Relaxed structures from a DFT study of interstitial Mo in YOF (R-3m)

They can include metastable forms and reference structures, such as a clean host or a free molecule. Learned potentials proposed many of the starting structures, and made any amorphous part.

A periodic cell (F44MoO44Y44, charge +4, atomic moments summing to 1.8 μB), relaxed in r2SCAN:
133
Lattice="-1.8981 -1.0959 12.5995 -11.3886 2.1917 -6.2998 3.7962 -10.9587 -6.2998" pbc="T T T"
O -7.598 -8.763 -10.326
O -5.71 -7.656 -8.624
O -7.611 -4.38 -8.61
Y -7.586 -8.753 -8.052
Y -3.835 -8.711 -8.076
Y -5.713 -5.484 -8.076
F -1.919 -9.832 -6.992
F -3.806 -6.596 -7.01
F -7.547 -6.546 -6.951
F -9.472 -3.241 -6.963
F -7.596 -8.767 -5.618
F -3.782 -8.759 -5.617
F 0.005 -8.785 -5.629
F -9.478 -5.45 -5.602
F -5.588 -5.467 -5.56
F -2.004 -5.484 -5.572
F -7.542 -2.097 -5.573
F -9.497 1.095 -5.631
Y -5.821 -3.349 -4.77
Y -3.792 -6.693 -4.602
Y -7.587 -6.575 -4.571
Y 0.013 -6.607 -4.558
Y -9.528 -3.275 -4.558
Y -7.703 0.066 -4.618
Y -1.87 -9.864 -4.54
Y 1.906 -9.832 -4.534
O -5.697 -7.691 -4.028
O -1.886 -7.685 -4.002
O 1.889 -7.662 -4.003
O -7.579 -4.354 -3.997
O -9.517 -1.085 -4.017
O -3.801 -4.004 -3.906
O -5.363 -1.292 -3.905
Mo -3.797 -2.2 -2.88
O -7.622 0.018 -2.366
O -5.69 -9.875 -2.323
O -1.878 -9.866 -2.301
O 1.92 -9.837 -2.28
O -3.794 -6.622 -2.34
O 0.011 -6.571 -2.271
O -7.582 -6.546 -2.3
O -9.497 -3.279 -2.284
O -11.399 0.009 -2.296
O -5.522 -3.19 -2.204
O -2.069 -3.201 -2.208
O -3.798 -0.191 -2.222
Y -5.726 -7.726 -1.751
Y -1.854 -7.727 -1.723
Y 1.916 -7.66 -1.716
Y -9.474 -7.609 -1.747
Y -7.615 -4.375 -1.726
Y 0.017 -4.4 -1.726
Y -9.553 -1.093 -1.738
Y -3.797 -4.66 -1.507
Y -5.926 -0.952 -1.522
Y -1.67 -0.958 -1.521
F -7.614 -8.78 -0.732
F -3.792 -8.806 -0.685
F 0.008 -8.808 -0.652
F -9.48 -5.46 -0.712
F -5.713 -5.5 -0.692
F -1.888 -5.519 -0.68
F -7.62 -2.18 -0.695
F -3.792 -2.184 -0.737
F 0.028 -2.189 -0.693
F -9.47 1.103 -0.708
F 0.046 -11.047 0.738
F -9.502 -7.655 0.658
F -5.707 -7.667 0.652
F -1.896 -7.687 0.699
F -7.598 -4.37 0.66
F -3.793 -4.393 0.715
F -0.027 -4.381 0.672
F -9.491 -1.103 0.667
F -5.691 -1.089 0.708
F -1.898 -1.091 0.707
Y -7.621 -8.743 1.701
Y -3.822 -8.744 1.715
Y 0.015 -8.735 1.741
Y -9.508 -5.475 1.722
Y -5.727 -5.487 1.749
Y -11.374 -2.194 1.721
Y -9.471 1.075 1.699
Y -1.886 -5.493 1.768
Y -7.611 -2.208 1.753
Y -3.797 -2.194 1.785
Y -0.016 -2.191 1.756
O -1.898 -9.883 2.297
O -5.722 -9.842 2.258
O 1.916 -9.84 2.28
O -7.612 -6.566 2.274
O -3.812 -6.58 2.278
O 0.007 -6.573 2.302
O -9.508 -3.282 2.283
O -5.699 -3.288 2.262
O -1.905 -3.29 2.295
O -11.376 0.002 2.262
O -7.58 -0.005 2.273
O -3.774 -0.004 2.298
O -3.795 -8.782 3.98
O -0.02 -8.761 4.014
O -5.709 -5.483 4.003
O -1.898 -5.495 4.004
O -11.416 -2.196 3.985
O -7.602 -2.199 4.006
O -3.805 -2.198 4.017
Y -3.81 -6.593 4.527
Y -9.514 -3.286 4.531
Y -5.707 -3.296 4.521
Y -1.898 -3.285 4.541
Y -11.342 -0.01 4.527
Y -7.593 -0.002 4.522
Y -3.763 0.004 4.545
Y -1.907 -9.832 4.569
Y -0.014 -6.569 4.582
F 0.013 -10.932 5.602
F -1.948 -7.68 5.627
F -7.665 -4.418 5.577
F -3.748 -4.43 5.574
F -0.045 -4.36 5.628
F -9.512 -1.085 5.583
F -1.885 -1.086 5.598
F -5.693 -1.026 5.577
F -5.699 -3.288 6.807
F -0.025 -6.572 6.982
F -1.964 -3.209 7.025
F -7.642 -0.096 7.027
Y -3.679 -4.462 7.831
Y -5.695 -0.955 7.839
Y -1.804 -1.038 7.984
O -1.927 -5.48 8.6
O -4.123 -2.389 8.692
O -1.878 -1.075 10.233

A periodic cell (F44MoO44Y44, charge +2), relaxed in r2SCAN:
133
Lattice="-1.8981 -1.0959 12.5995 -11.3886 2.1917 -6.2998 3.7962 -10.9587 -6.2998" pbc="T T T"
O -7.596 -8.773 -10.316
O -5.702 -7.668 -8.601
O -7.589 -4.379 -8.585
Y -5.701 -5.488 -8.052
Y -7.594 -8.765 -8.032
Y -3.818 -8.735 -8.039
F -1.892 -9.854 -6.991
F -7.587 -6.576 -6.975
F -3.802 -6.567 -6.981
F -9.499 -3.275 -6.986
F -7.613 -8.779 -5.604
F -3.787 -8.752 -5.614
F 0.006 -8.777 -5.62
F -9.5 -5.474 -5.611
F -5.688 -5.484 -5.608
F -1.904 -5.491 -5.61
F -7.597 -2.183 -5.609
F -9.481 1.081 -5.615
Y -5.831 -3.366 -4.678
Y -5.691 -9.866 -4.583
Y -1.892 -9.856 -4.553
Y -7.608 -6.605 -4.569
Y -3.795 -6.587 -4.561
Y 0.021 -6.609 -4.562
Y -9.524 -3.282 -4.561
Y -7.599 0.007 -4.563
Y 1.905 -9.856 -4.549
O -5.693 -7.673 -4.017
O -1.894 -7.673 -4.005
O 1.905 -7.676 -4
O -7.633 -4.404 -3.997
O -3.797 -4.28 -3.96
O -9.488 -1.096 -4.008
O -5.603 -1.149 -3.962
Mo -3.796 -2.192 -3.151
O -5.687 -9.873 -2.307
O -1.89 -9.878 -2.286
O 1.905 -9.861 -2.286
O -7.584 -6.571 -2.294
O -3.794 -6.625 -2.303
O 0.002 -6.578 -2.283
O -9.49 -3.283 -2.284
O -5.602 -3.233 -2.34
O -1.989 -3.236 -2.34
O -3.796 -0.105 -2.342
O -11.394 0.002 -2.291
O -7.631 0.026 -2.305
Y -5.707 -7.703 -1.74
Y -1.878 -7.703 -1.728
Y 1.905 -7.669 -1.723
Y -9.475 -7.642 -1.732
Y -7.597 -4.381 -1.74
Y 0.006 -4.392 -1.738
Y -9.522 -1.094 -1.732
Y -3.796 -4.543 -1.624
Y -5.829 -1.014 -1.626
Y -1.761 -1.018 -1.624
F -3.794 -2.191 -0.844
F -7.583 -8.774 -0.69
F -3.795 -8.784 -0.683
F 0 -8.78 -0.678
F -9.469 -5.469 -0.696
F -5.701 -5.476 -0.696
F -1.892 -5.475 -0.69
F -7.589 -2.196 -0.693
F 0.005 -2.202 -0.692
F -9.496 1.105 -0.682
F 0.007 -10.963 0.693
F -9.496 -7.673 0.674
F -5.695 -7.659 0.676
F -1.899 -7.656 0.681
F -7.583 -4.377 0.677
F -3.799 -4.359 0.691
F -0.011 -4.382 0.681
F -9.48 -1.102 0.679
F -5.67 -1.108 0.689
F -1.916 -1.11 0.688
Y -7.6 -8.77 1.721
Y -3.817 -8.736 1.726
Y 0.012 -8.736 1.739
Y -9.489 -5.483 1.731
Y -5.714 -5.481 1.744
Y -11.357 -2.195 1.731
Y -7.597 -2.198 1.744
Y 0.008 -2.195 1.745
Y -1.895 -5.478 1.754
Y -3.793 -2.191 1.76
O -5.696 -9.861 2.281
O 1.89 -9.868 2.292
O -1.9 -9.815 2.301
O -7.599 -6.578 2.284
O -3.804 -6.562 2.285
O -0.007 -6.566 2.305
O -9.486 -3.291 2.29
O -5.694 -3.287 2.298
O -1.897 -3.287 2.292
O -11.388 -0.006 2.283
O -7.583 -0.002 2.276
O -3.789 0 2.292
O -3.801 -8.767 4.004
O -0.001 -8.766 4.016
O -5.701 -5.482 4.006
O -1.908 -5.479 4.022
O -11.391 -2.193 4.007
O -7.593 -2.194 4.006
O -3.796 -2.194 4
Y -5.697 -3.291 4.538
Y -7.595 -0.003 4.544
Y -1.899 -9.853 4.56
Y -3.803 -6.584 4.552
Y -0.004 -6.574 4.582
Y -9.499 -3.286 4.553
Y -1.893 -3.283 4.554
Y -11.355 -0.006 4.56
Y -3.777 0 4.554
F -0.006 -10.955 5.606
F -1.907 -7.688 5.612
F -7.575 -4.371 5.609
F -3.821 -4.374 5.609
F -0.01 -4.379 5.619
F -9.48 -1.1 5.616
F -5.691 -1.122 5.608
F -1.907 -1.104 5.62
F 0.005 -6.585 6.981
F -1.901 -3.284 6.991
F -7.599 -0.005 6.989
F -5.696 -3.29 7.142
Y -3.662 -4.467 7.923
Y -5.695 -0.938 7.922
Y -1.893 -1.099 8.038
O -1.86 -5.507 8.603
O -3.888 -2.247 8.638
O -1.858 -1.077 10.295

A periodic cell (F44MoO44Y44), relaxed in r2SCAN:
133
Lattice="-1.8981 -1.0959 12.5995 -11.3886 2.1917 -6.2998 3.7962 -10.9587 -6.2998" pbc="T T T"
O -7.574 -8.76 -10.284
O -5.686 -7.673 -8.588
O -7.611 -4.389 -8.616
Y -5.702 -5.487 -8.059
Y -7.588 -8.762 -8.023
Y -3.797 -8.76 -8.029
F -1.891 -9.842 -6.967
F -7.587 -6.57 -6.987
F -3.791 -6.569 -6.998
F -9.503 -3.28 -6.996
F -7.605 -8.764 -5.602
F -0.006 -8.772 -5.604
F -3.798 -8.743 -5.606
F -9.491 -5.483 -5.623
F -5.685 -5.494 -5.636
F -1.905 -5.499 -5.635
F -7.606 -2.174 -5.638
F -9.479 1.089 -5.605
Y -5.733 -3.307 -4.723
Y -5.708 -9.846 -4.569
Y -7.6 -6.582 -4.567
Y -0.001 -6.581 -4.573
Y -9.494 -3.287 -4.568
Y 1.905 -9.854 -4.543
Y -1.908 -9.836 -4.549
Y -3.801 -6.537 -4.546
Y -7.561 -0.017 -4.54
O -5.694 -7.656 -4.01
O 1.889 -7.668 -4.013
O -1.907 -7.645 -4.008
O -7.599 -4.388 -4.019
O -3.798 -4.302 -4.007
O -9.473 -1.098 -3.999
O -5.627 -1.136 -4.004
Mo -3.797 -2.192 -3.154
O 1.905 -9.85 -2.283
O -5.713 -9.85 -2.293
O -1.904 -9.835 -2.301
O -7.591 -6.566 -2.295
O -3.801 -6.579 -2.285
O -0.005 -6.563 -2.297
O -9.48 -3.29 -2.292
O -5.625 -3.247 -2.294
O -1.969 -3.246 -2.296
O -3.796 -0.082 -2.297
O -11.371 0 -2.281
O -7.598 0.006 -2.28
Y -7.563 -4.365 -1.761
Y -0.034 -4.365 -1.761
Y 0.004 -10.94 -1.735
Y -9.485 -7.664 -1.734
Y -5.701 -7.671 -1.738
Y -1.898 -7.664 -1.736
Y 1.892 -7.656 -1.737
Y -9.486 -1.099 -1.73
Y -3.795 -4.426 -1.583
Y -5.729 -1.072 -1.579
Y -1.86 -1.074 -1.578
F -7.594 -8.762 -0.678
F -3.8 -8.768 -0.687
F -0.005 -8.763 -0.688
F -9.479 -5.481 -0.698
F -5.715 -5.482 -0.672
F -1.875 -5.479 -0.67
F -7.605 -2.206 -0.669
F 0.013 -2.207 -0.664
F -9.491 1.105 -0.674
F -3.792 -2.17 -0.361
F 0.02 -10.956 0.67
F -9.498 -7.676 0.686
F -5.691 -7.673 0.685
F -1.895 -7.67 0.684
F -7.605 -4.388 0.685
F 0.003 -4.383 0.698
F -9.496 -1.089 0.685
F -3.782 -4.45 0.751
F -1.833 -1.062 0.764
F -5.758 -1.043 0.756
Y -7.588 -8.781 1.735
Y -3.798 -8.772 1.733
Y 0.005 -8.766 1.736
Y -9.497 -5.483 1.721
Y -5.7 -5.497 1.732
Y -11.394 -2.188 1.728
Y -7.612 -2.183 1.734
Y -1.882 -5.492 1.753
Y -3.784 -2.183 1.813
Y 0.023 -2.19 1.756
O -5.698 -3.288 2.241
O -5.691 -9.873 2.295
O -1.895 -9.859 2.282
O 1.895 -9.871 2.293
O -7.601 -6.586 2.28
O -3.791 -6.6 2.298
O 0.016 -6.587 2.291
O -9.509 -3.287 2.279
O -1.883 -3.291 2.311
O -11.401 0.002 2.289
O -7.62 0.024 2.297
O -3.795 0.011 2.311
O -3.788 -8.791 4.005
O -0.002 -8.781 4.007
O -5.697 -5.49 3.986
O -1.873 -5.501 4.001
O -11.408 -2.189 3.998
O -7.608 -2.188 3.987
O -3.794 -2.19 4.056
Y -1.895 -9.902 4.543
Y -3.788 -6.601 4.546
Y -9.515 -3.288 4.541
Y -5.708 -3.295 4.485
Y -7.61 0.015 4.544
Y 0.012 -6.591 4.566
Y -1.88 -3.295 4.564
Y -11.387 0 4.566
F -7.656 -4.416 5.536
F -3.737 -4.434 5.543
F -5.711 -1.022 5.545
F -0.011 -10.942 5.633
F -1.898 -7.695 5.603
F 0.004 -4.389 5.612
F -9.495 -1.096 5.599
F -1.886 -1.09 5.612
F -5.7 -3.296 6.658
F -0.002 -6.583 6.971
F -1.888 -3.271 6.966
F -7.619 0 6.968
Y -3.764 -4.405 7.878
Y -5.697 -1.055 7.88
Y -1.928 -1.113 8.059
O -1.895 -5.484 8.577
O -3.866 -2.231 8.593
O -1.891 -1.09 10.316

A periodic cell (F44MoO44Y44, charge +6), relaxed in r2SCAN:
133
Lattice="-1.8981 -1.0959 12.5995 -11.3886 2.1917 -6.2998 3.7962 -10.9587 -6.2998" pbc="T T T"
O -7.567 -8.764 -10.286
O -5.684 -7.679 -8.624
O -7.619 -4.386 -8.614
Y -3.821 -8.727 -8.076
Y -5.721 -5.523 -8.103
Y -7.559 -8.758 -8.038
F -1.813 -9.849 -7.01
F -3.805 -6.596 -7.007
F -9.447 -3.259 -6.951
F -7.538 -6.551 -6.938
F -9.539 1.067 -5.652
F -7.567 -8.753 -5.603
F -3.743 -8.766 -5.633
F 0.006 -8.748 -5.595
F -5.598 -5.472 -5.582
F -1.989 -5.495 -5.591
F -7.556 -2.083 -5.615
F -9.437 -5.443 -5.548
Y -5.887 -3.367 -4.976
Y -5.669 -9.872 -4.61
Y -3.79 -6.699 -4.608
Y -7.579 -6.583 -4.555
Y -7.727 0.077 -4.636
Y -1.862 -9.833 -4.509
Y 1.922 -9.819 -4.497
Y 0.02 -6.614 -4.527
Y -9.527 -3.28 -4.522
O -3.816 -3.838 -4.151
O -5.675 -7.676 -4.02
O 1.884 -7.662 -3.978
O -1.9 -7.647 -3.983
O -5.267 -1.333 -4.048
O -9.481 -1.092 -3.987
O -7.507 -4.315 -3.935
Mo -3.795 -2.199 -3.14
O -7.53 -0.025 -2.364
O -5.715 -9.849 -2.331
O -1.881 -9.808 -2.296
O 1.945 -9.838 -2.264
O -7.615 -6.573 -2.29
O -3.797 -6.481 -2.332
O -9.511 -3.292 -2.26
O -2.318 -3.065 -2.253
O -11.363 -0.005 -2.273
O 0.028 -6.58 -2.248
O -5.22 -3.035 -2.163
O -3.783 -0.557 -2.135
Y 0.055 -10.923 -1.759
Y -5.723 -7.703 -1.753
Y -9.505 -7.663 -1.748
Y -1.865 -7.691 -1.713
Y 1.935 -7.677 -1.694
Y 0.126 -4.46 -1.671
Y -7.718 -4.45 -1.674
Y -9.522 -1.098 -1.724
Y -5.9 -0.969 -1.384
Y -3.782 -4.596 -1.293
Y -1.702 -1.016 -1.326
F -7.647 -8.805 -0.755
F -3.807 -8.755 -0.707
F -9.517 -5.494 -0.699
F -5.759 -5.398 -0.71
F -1.828 -5.412 -0.67
F -7.547 -2.27 -0.719
F -0.037 -2.301 -0.687
F -9.431 1.084 -0.71
F 0.027 -8.793 -0.628
F -3.666 -2.318 -0.323
F -9.548 -7.697 0.636
F -5.724 -7.648 0.627
F 0.061 -11.047 0.71
F -1.89 -7.691 0.707
F -7.641 -4.396 0.684
F 0.029 -4.414 0.728
F -9.457 -1.116 0.654
F -5.724 -1.047 0.781
F -1.807 -1.035 0.834
F -3.792 -4.54 0.859
Y -7.633 -8.76 1.691
Y -3.831 -8.753 1.711
Y -9.528 -5.488 1.735
Y -11.363 -2.191 1.719
Y 0.026 -8.739 1.751
Y -5.752 -5.519 1.758
Y -1.871 -5.513 1.815
Y -7.62 -2.207 1.754
Y 0.013 -2.203 1.802
Y -3.783 -2.183 1.856
O -5.727 -9.858 2.244
O -5.707 -3.294 2.22
O -1.899 -9.966 2.333
O 1.92 -9.865 2.287
O -7.644 -6.599 2.262
O -3.816 -6.637 2.295
O 0.02 -6.593 2.327
O -9.52 -3.283 2.269
O -1.879 -3.3 2.313
O -11.371 0.003 2.255
O -7.592 0.022 2.27
O -3.769 0.018 2.319
O -3.797 -8.796 3.981
O -0.022 -8.764 4.018
O -5.724 -5.5 3.979
O -1.898 -5.505 4.024
O -11.404 -2.197 3.982
O -7.614 -2.181 3.983
O -3.787 -2.187 4.077
Y -5.71 -3.297 4.44
Y -3.834 -6.61 4.506
Y -9.508 -3.277 4.494
Y -1.873 -3.275 4.542
Y -11.354 -0.009 4.517
Y -7.621 0.03 4.483
Y -1.906 -9.742 4.608
Y -0.026 -6.568 4.606
F -5.702 -0.951 5.445
F -7.682 -4.439 5.464
F -3.76 -4.44 5.507
F -0.098 -10.968 5.577
F -1.955 -7.674 5.631
F -0.037 -4.363 5.641
F -9.524 -1.068 5.568
F -1.851 -1.082 5.612
F -5.79 -3.189 6.625
F -0.063 -6.562 7.005
F -1.951 -3.206 7.014
F -7.665 -0.078 6.971
Y -5.71 -0.896 7.599
Y -3.604 -4.506 7.672
Y -1.774 -1.03 7.97
O -4.272 -2.446 8.481
O -1.97 -5.452 8.656
O -1.982 -1.164 10.233

A periodic cell (F44MoO44Y44, charge +1, atomic moments summing to 0.9 μB), relaxed in r2SCAN:
133
Lattice="-1.8981 -1.0959 12.5995 -11.3886 2.1917 -6.2998 3.7962 -10.9587 -6.2998" pbc="T T T"
O -7.581 -8.763 -10.297
O -5.693 -7.671 -8.592
O -7.604 -4.387 -8.602
Y -5.7 -5.488 -8.054
Y -7.589 -8.765 -8.026
Y -3.807 -8.748 -8.033
F -1.896 -9.846 -6.975
F -7.589 -6.574 -6.98
F -3.795 -6.57 -6.987
F -9.504 -3.278 -6.99
F -7.607 -8.772 -5.603
F -0.002 -8.771 -5.612
F -3.796 -8.745 -5.607
F -9.49 -5.477 -5.613
F -5.69 -5.491 -5.623
F -1.9 -5.496 -5.625
F -7.605 -2.181 -5.624
F -9.477 1.086 -5.609
Y -5.781 -3.337 -4.705
Y -5.701 -9.854 -4.572
Y -7.605 -6.594 -4.566
Y -3.797 -6.555 -4.556
Y 0.01 -6.593 -4.567
Y -9.507 -3.286 -4.564
Y -7.575 -0.007 -4.554
Y 1.905 -9.854 -4.545
Y -1.902 -9.843 -4.549
O -5.692 -7.66 -4.011
O -1.903 -7.654 -4.006
O 1.896 -7.671 -4.007
O -7.606 -4.392 -4.005
O -3.797 -4.277 -4
O -9.476 -1.098 -4.003
O -5.602 -1.148 -4.001
Mo -3.796 -2.191 -3.151
O -5.703 -9.86 -2.297
O -1.897 -9.852 -2.296
O 1.907 -9.856 -2.285
O -7.587 -6.564 -2.293
O -3.799 -6.593 -2.295
O -0.003 -6.566 -2.291
O -9.481 -3.286 -2.289
O -5.602 -3.233 -2.298
O -1.99 -3.234 -2.298
O -3.795 -0.106 -2.301
O -11.381 0 -2.286
O -7.607 0.012 -2.294
Y -9.478 -7.651 -1.734
Y -5.704 -7.687 -1.737
Y -1.888 -7.682 -1.732
Y 1.896 -7.662 -1.731
Y -7.576 -4.37 -1.744
Y -0.018 -4.376 -1.745
Y -9.503 -1.096 -1.73
Y -3.796 -4.487 -1.598
Y -5.781 -1.041 -1.597
Y -1.81 -1.045 -1.595
F -7.593 -8.769 -0.686
F -3.798 -8.768 -0.687
F 0 -8.766 -0.683
F -9.476 -5.474 -0.696
F -5.709 -5.482 -0.68
F -1.883 -5.482 -0.677
F -7.6 -2.199 -0.677
F 0.013 -2.201 -0.675
F -9.489 1.102 -0.678
F -3.794 -2.184 -0.515
F 0.015 -10.954 0.68
F -9.494 -7.672 0.681
F -5.695 -7.67 0.683
F -1.896 -7.669 0.687
F -7.594 -4.382 0.682
F -3.791 -4.425 0.732
F -0.001 -4.382 0.69
F -9.492 -1.092 0.686
F -5.73 -1.067 0.734
F -1.857 -1.076 0.736
Y -7.59 -8.775 1.731
Y -3.807 -8.755 1.732
Y 0.01 -8.75 1.737
Y -9.494 -5.481 1.726
Y -5.707 -5.488 1.745
Y -11.376 -2.191 1.731
Y -7.603 -2.192 1.745
Y -1.888 -5.488 1.754
Y -3.792 -2.189 1.768
Y 0.018 -2.192 1.753
O -5.691 -9.871 2.291
O 1.893 -9.872 2.293
O -1.896 -9.844 2.295
O -7.602 -6.581 2.285
O -3.798 -6.585 2.296
O 0.008 -6.577 2.298
O -9.498 -3.288 2.286
O -5.699 -3.288 2.273
O -1.888 -3.29 2.298
O -11.398 -0.001 2.289
O -7.605 0.013 2.292
O -3.794 0.008 2.298
O -3.792 -8.784 4.006
O -0.002 -8.777 4.011
O -5.696 -5.486 4.002
O -1.885 -5.492 4.009
O -11.404 -2.189 4.003
O -7.602 -2.188 4.001
O -3.791 -2.19 4.027
Y -3.792 -6.595 4.549
Y -9.509 -3.287 4.546
Y -5.699 -3.29 4.532
Y -7.603 0.009 4.546
Y -1.897 -9.883 4.556
Y 0.007 -6.584 4.573
Y -1.887 -3.287 4.555
Y -11.372 -0.001 4.564
Y -3.784 0.009 4.555
F -0.004 -10.946 5.623
F -1.899 -7.693 5.607
F -7.632 -4.402 5.564
F -3.761 -4.412 5.566
F 0.002 -4.387 5.614
F -9.49 -1.097 5.61
F -5.699 -1.052 5.567
F -1.896 -1.096 5.617
F -5.695 -3.291 6.815
F -0.003 -6.581 6.979
F -1.89 -3.279 6.977
F -7.608 0.003 6.976
Y -3.709 -4.437 7.896
Y -5.694 -0.992 7.897
Y -1.914 -1.108 8.044
O -1.884 -5.49 8.594
O -3.888 -2.245 8.598
O -1.884 -1.086 10.304

A periodic cell (F44MoO44Y44, charge +3, atomic moments summing to 0.9 μB), relaxed in r2SCAN:
133
Lattice="-1.8981 -1.0959 12.5995 -11.3886 2.1917 -6.2998 3.7962 -10.9587 -6.2998" pbc="T T T"
O -7.598 -8.773 -10.318
O -5.701 -7.668 -8.607
O -7.588 -4.377 -8.582
Y -5.703 -5.493 -8.062
Y -7.591 -8.763 -8.033
Y -3.82 -8.728 -8.043
F -1.878 -9.857 -7.004
F -7.581 -6.573 -6.968
F -3.804 -6.567 -6.981
F -9.497 -3.269 -6.98
F -7.613 -8.781 -5.602
F -3.778 -8.753 -5.617
F 0.007 -8.775 -5.618
F -9.5 -5.471 -5.601
F -5.68 -5.483 -5.6
F -1.919 -5.486 -5.595
F -7.596 -2.174 -5.603
F -9.484 1.077 -5.62
Y -5.888 -3.397 -4.725
Y -5.682 -9.871 -4.59
Y -7.611 -6.618 -4.571
Y -3.793 -6.61 -4.569
Y 0.023 -6.614 -4.556
Y -9.542 -3.279 -4.558
Y -7.618 0.019 -4.572
Y -1.886 -9.857 -4.55
Y 1.905 -9.85 -4.538
O -5.69 -7.676 -4.019
O -1.894 -7.675 -4
O 1.904 -7.674 -3.993
O -7.636 -4.403 -3.994
O -3.813 -4.226 -3.955
O -5.564 -1.187 -3.958
O -9.488 -1.093 -4.005
Mo -3.796 -2.192 -3.15
O -5.567 -3.211 -2.364
O -5.681 -9.873 -2.311
O -1.886 -9.879 -2.284
O 1.908 -9.859 -2.281
O -7.585 -6.566 -2.296
O -3.79 -6.615 -2.31
O 0.005 -6.578 -2.276
O -9.493 -3.283 -2.281
O -2.029 -3.196 -2.343
O -3.78 -0.157 -2.346
O -11.392 0.002 -2.29
O -7.619 0.025 -2.315
Y -5.707 -7.708 -1.741
Y -1.872 -7.71 -1.723
Y 1.909 -7.67 -1.714
Y -9.472 -7.628 -1.729
Y -7.617 -4.388 -1.729
Y 0.024 -4.402 -1.728
Y -9.527 -1.093 -1.729
Y -3.801 -4.563 -1.603
Y -5.847 -1.005 -1.605
Y -1.705 -0.986 -1.576
F -3.797 -2.192 -0.866
F -7.584 -8.775 -0.699
F -3.794 -8.784 -0.684
F 0.001 -8.785 -0.669
F -9.471 -5.465 -0.697
F -5.705 -5.46 -0.707
F -1.892 -5.463 -0.7
F -7.577 -2.204 -0.702
F 0.003 -2.209 -0.697
F -9.489 1.104 -0.687
F 0.01 -10.977 0.705
F -9.503 -7.673 0.667
F -5.696 -7.652 0.668
F -1.901 -7.653 0.684
F -7.585 -4.376 0.674
F -3.802 -4.354 0.686
F -0.013 -4.381 0.684
F -9.475 -1.105 0.674
F -5.664 -1.11 0.685
F -1.917 -1.11 0.687
Y -7.605 -8.768 1.714
Y -3.824 -8.728 1.723
Y 0.012 -8.73 1.741
Y -9.493 -5.483 1.732
Y -5.72 -5.481 1.744
Y -11.353 -2.194 1.729
Y -7.598 -2.199 1.746
Y -1.9 -5.476 1.759
Y -3.793 -2.189 1.771
Y 0.008 -2.196 1.754
O -5.7 -9.86 2.275
O 1.89 -9.871 2.295
O -1.905 -9.823 2.309
O -7.604 -6.579 2.28
O -3.809 -6.559 2.284
O -0.014 -6.564 2.311
O -9.488 -3.29 2.289
O -5.694 -3.286 2.296
O -1.898 -3.285 2.295
O -11.386 -0.004 2.281
O -7.576 -0.003 2.274
O -3.786 0.001 2.295
O -3.801 -8.764 4.001
O -0.005 -8.761 4.018
O -5.705 -5.48 4.004
O -1.915 -5.476 4.025
O -11.392 -2.194 4.005
O -7.593 -2.194 4.004
O -3.797 -2.193 4.003
Y -3.809 -6.582 4.55
Y -9.499 -3.283 4.545
Y -5.698 -3.29 4.528
Y -7.591 -0.004 4.54
Y -1.902 -9.828 4.568
Y -0.012 -6.567 4.59
Y -1.893 -3.281 4.553
Y -11.337 -0.009 4.557
Y -3.771 0.002 4.555
F -0.015 -10.954 5.599
F -1.917 -7.686 5.617
F -7.574 -4.368 5.612
F -3.827 -4.371 5.615
F -0.016 -4.374 5.625
F -9.478 -1.098 5.615
F -5.689 -1.125 5.613
F -1.905 -1.103 5.625
F -0.004 -6.583 6.987
F -1.914 -3.275 7.001
F -7.6 -0.016 7
F -5.693 -3.287 7.165
Y -3.644 -4.474 7.904
Y -5.69 -0.916 7.902
Y -1.874 -1.091 8.028
O -1.872 -5.504 8.615
O -3.924 -2.268 8.662
O -1.855 -1.076 10.293
